Relaxed structures: InGaN2

One point defect at a time was put into InGaN2: Ga vacancy; Kr interstitial. The perfect cell has 32 atoms. Its lattice was held, and the atoms relaxed.

A neutral Ga vacancy in InGaN2 (I-42d), 32-atom cell, spin-polarized, relaxed in r2SCAN (VASP):
{"group": "I-4", "cell": {"a": 6.756, "c": 18.757}, "sites": [["Ga", "2a", 0, 0, 0], ["Ga", "2c", 0, 0.5, 0.25], ["Ga", "2d", 0, 0.5, 0.75], ["Ga", "8g", 0.2435, 0.246, 0.8729], ["In", "4e", 0, 0, 0.2526], ["In", "4f", 0, 0.5, 0.5031], ["In", "8g", 0.2483, 0.2513, 0.6254], ["N", "8g", 0.015, 0.7356, 0.1897], ["N", "8g", 0.0166, 0.2302, 0.9369], ["N", "8g", 0.0192, 0.7294, 0.6873], ["N", "8g", 0.0206, 0.2612, 0.4295]]}

A neutral Ga vacancy in InGaN2 (I-42d), 32-atom cell, spin-polarized, relaxed in PBEsol (VASP):
{"group": "I-4", "cell": {"a": 6.736, "c": 18.724}, "sites": [["Ga", "2a", 0, 0, 0], ["Ga", "2c", 0, 0.5, 0.25], ["Ga", "2d", 0, 0.5, 0.75], ["Ga", "8g", 0.2444, 0.2462, 0.8734], ["In", "4e", 0, 0, 0.2525], ["In", "4f", 0, 0.5, 0.5024], ["In", "8g", 0.2481, 0.2505, 0.6251], ["N", "8g", 0.0151, 0.7354, 0.1896], ["N", "8g", 0.0165, 0.2305, 0.9369], ["N", "8g", 0.0194, 0.7294, 0.6873], ["N", "8g", 0.0206, 0.2595, 0.4299]]}

A neutral Kr interstitial in InGaN2 (I-42d), 32-atom cell, relaxed in r2SCAN (VASP):
33
Lattice="4.7773 -4.7773 0 4.7773 4.7773 0 -4.7773 0 9.3783" pbc="T T T"
In 2.389 -2.389 0.062
Ga 4.777 0 0.136
N 0.949 1.189 0.972
N 3.829 3.588 0.972
N 3.74 -1.16 1.326
N 5.814 1.16 1.326
Ga 4.805 -2.546 2.25
Ga 4.749 2.546 2.25
In 7.411 -0.06 2.256
In 2.144 0.06 2.256
In 4.777 0 3.189
N 6.129 -1.534 3.294
N 3.426 1.534 3.294
N 3.65 -3.442 3.5
N 1.127 -1.335 3.5
Ga 2.389 -2.389 4.472
In 0 0 4.747
Ga 2.389 2.389 4.702
Kr 4.777 0 5.775
N -1.42 -1.145 5.862
N 1.42 1.145 5.862
N 1.871 -2.955 6.286
N 2.906 -1.822 6.286
In -0.066 -2.233 7.145
Ga 2.272 -0.061 7.137
Ga -2.272 0.061 7.137
In 0.066 2.233 7.145
N 3.521 1.044 8.171
N 1.257 3.734 8.171
N 1.131 -0.969 8.371
N -1.131 0.969 8.371
Ga 4.777 0 9.195
In 2.389 -2.389 9.329

A neutral Kr interstitial in InGaN2 (I-42d), 32-atom cell, relaxed in PBEsol (VASP):
33
Lattice="4.7628 -4.7628 0 4.7628 4.7628 0 -4.7628 0 9.3621" pbc="T T T"
In 2.381 -2.381 0.062
Ga 4.763 0 0.141
N 0.945 1.185 0.966
N 3.818 3.577 0.966
N 3.727 -1.158 1.319
N 5.798 1.158 1.319
Ga 4.789 -2.537 2.242
In 7.382 -0.06 2.247
In 2.143 0.06 2.247
Ga 4.736 2.537 2.242
In 4.763 0 3.22
N 6.115 -1.534 3.287
N 3.411 1.534 3.287
N 3.639 -3.435 3.489
N 1.124 -1.328 3.489
Ga 2.381 -2.381 4.452
In 0 0 4.735
Ga 2.381 2.381 4.699
N -1.417 -1.14 5.85
Kr 4.763 0 5.796
N 1.417 1.14 5.85
N 1.871 -2.937 6.274
N 2.892 -1.825 6.274
In -0.066 -2.222 7.132
Ga 2.266 -0.06 7.123
Ga -2.266 0.06 7.123
In 0.066 2.222 7.132
N 3.509 1.044 8.155
N 1.254 3.719 8.155
N 1.129 -0.964 8.356
N -1.129 0.964 8.356
Ga 4.763 0 9.175
In 2.381 -2.381 9.313
